Computed properties of Ti4InGeN2 (P-6m2)

This crystal was modelled from Ti4GaGeN2 (P-6m2) by replacing Ga by In.

Structure relaxed by r2SCAN in a DFT program. Relaxed separately: PBEsol.

Computing times, on virtual CPUs of a shared AMD EPYC server
Method | k-points | One run
r2SCAN | 13×13×3 | 45 s on 1 CPU
PBEsol | 13×13×3 | 25 s on 1 CPU
r2SCAN+D3(BJ)-ATM | 13×13×3 | 24 s on 1 CPU
HSE06 | 11×11×3 | 37 s on 6 CPUs
HISS | 11×11×3 | 43 s on 6 CPUs
One run is the wall time to compute the 8-atom cell from scratch, at fixed geometry with those k-points, plus any analysis of its bands, orbitals and charges, which differs between methods.

The resistivity is only the part that phonons cause in a perfect, ordered crystal, by the Boltzmann equation with harmonic phonons and no thermal expansion. In tests, half of 74 compounds measured 1.1 to 2 times r2SCAN's value, or 1.2 to 2.1 times PBEsol's, in part from their defects. A quarter measured more, carbides often several times as much, and a few about a third less than was computed. The mean over directions is the inverse of the mean conductivity, and is near a polycrystal's value.

{"space_group": "P-6m2 (No. 187)", "abc_angstrom": [3.048, 3.048, 13.447], "angles": [90, 90, 120], "sites": [["N", "2h", 0.3333, 0.6667, 0.2609], ["Ti", "2i", 0.6667, 0.3333, 0.3471], ["Ti", "2g", 0, 0, 0.1785], ["In", "1e", 0.6667, 0.3333, 0], ["Ge", "1b", 0, 0, 0.5]]}

Method | Formation energy (eV/atom) | Volume per atom (Å³) | Resistivity from phonons at 300 K (mean over directions), in μΩ cm | Bulk modulus (GPa)
r2SCAN | −1.260 | 13.52 | 33.6 | n/a
PBEsol | −1.287 | 13.24 | 28.2 | 166

It has no band gap in r2SCAN, and the states at the Fermi level are mainly Ti d. It has none in HSE06 or HISS either.

At 0 K, r2SCAN finds no imaginary vibration in a supercell of 400 atoms.